Relaxed structures: Ta2TiVB4

In Ta2TiVB4, a fraction x of the V atoms was replaced by Nb. Every composition used one cell of 16 atoms with 2 of these sites, and the atoms and the lattice relaxed.

Ta2TiNbB4 (P2/m), relaxed in PBEsol (Quantum ESPRESSO):
{"group": "P2/m", "cell": {"a": 5.561, "b": 3.217, "c": 5.563, "beta": 109.45}, "sites": [["B", "2m", 0.2481, 0, 0.7515], ["B", "2n", 0.2469, 0.5, 0.2471], ["Nb", "1e", 0.5, 0.5, 0], ["Ta", "1f", 0, 0.5, 0.5], ["Ta", "1g", 0.5, 0, 0.5], ["Ti", "1a", 0, 0, 0]]}
